ScGaSb2Te6 (R3m)

ScGaSb2Te6 was derived from ScBiSb2Te6 (R3m; itself made from BiSb3Te6 by substitution) by replacing Bi by Ga.

r2SCAN+rVV10: meta-GGA DFT (our DFT code), gave the structure
rVV10: plane-wave DFT (our DFT code), relaxed for itself
optB86b-vdW: plane-wave DFT (VASP), at the r2SCAN+rVV10 geometry

Computing times, on virtual CPUs of a shared AMD EPYC server
Method | k-points | One run
r2SCAN+rVV10 (our DFT code) | 8×8×8 | 2 min on 2 CPUs
rVV10 (our DFT code) | 8×8×8 | 2.8 min on 1 CPU
optB86b-vdW (VASP) | 8×8×8 | not given
rSCAN (VASP) | 8×8×8 | not given
HSE06 (our DFT code) | 4×4×4 | 62 s on 4 CPUs
One run is the wall time to compute the 10-atom cell from scratch, at fixed geometry with those k-points, plus any analysis of its bands, orbitals and charges, which differs between methods.

A machine-learned potential finds that this structure, once disturbed, distorts and gains at least 34 meV per atom. The density of states is a broadened average over interpolated bands, and can be 20% or more from the value at the Fermi level itself.

Property | Method and value
Formation energy (eV/atom) | r2SCAN+rVV10 gives −0.449, rVV10 gives −0.369
Volume per atom (Å³) | r2SCAN+rVV10 gives 30.56, rVV10 gives 31.86
Density of states at E_F (states/eV per atom) | r2SCAN+rVV10 gives 0.24, rVV10 gives 0.40, optB86b-vdW gives 0.31
Highest phonon at Γ (cm⁻¹) | r2SCAN+rVV10 gives 238, rVV10 gives 208

It has no band gap in r2SCAN+rVV10. With 10×10×10 k-points in place of 8×8×8, r2SCAN+rVV10 gives a density of states at E_F of 0.27 states/eV per atom.

At 0 K, r2SCAN+rVV10 finds it unstable, with imaginary vibration at the zone centre (down to 43i cm⁻¹).

data_ScGaSb2Te6
_symmetry_space_group_name_H-M 'R3m'
_symmetry_Int_Tables_number 160
_cell_length_a 4.17
_cell_length_b 4.17
_cell_length_c 60.883
_cell_angle_alpha 90
_cell_angle_beta 90
_cell_angle_gamma 120
loop_
_atom_site_label
_atom_site_fract_x
_atom_site_fract_y
_atom_site_fract_z
Sc1 0 0 0.1967
Sb1 0 0 0.3002
Sb2 0 0 0.7004
Te1 0 0 0.3959
Te2 0 0 0.8886
Te3 0 0 0.1124
Te4 0 0 0.6051
Te5 0 0 0.0008
Te6 0 0 0.4997
Ga1 0 0 0.8004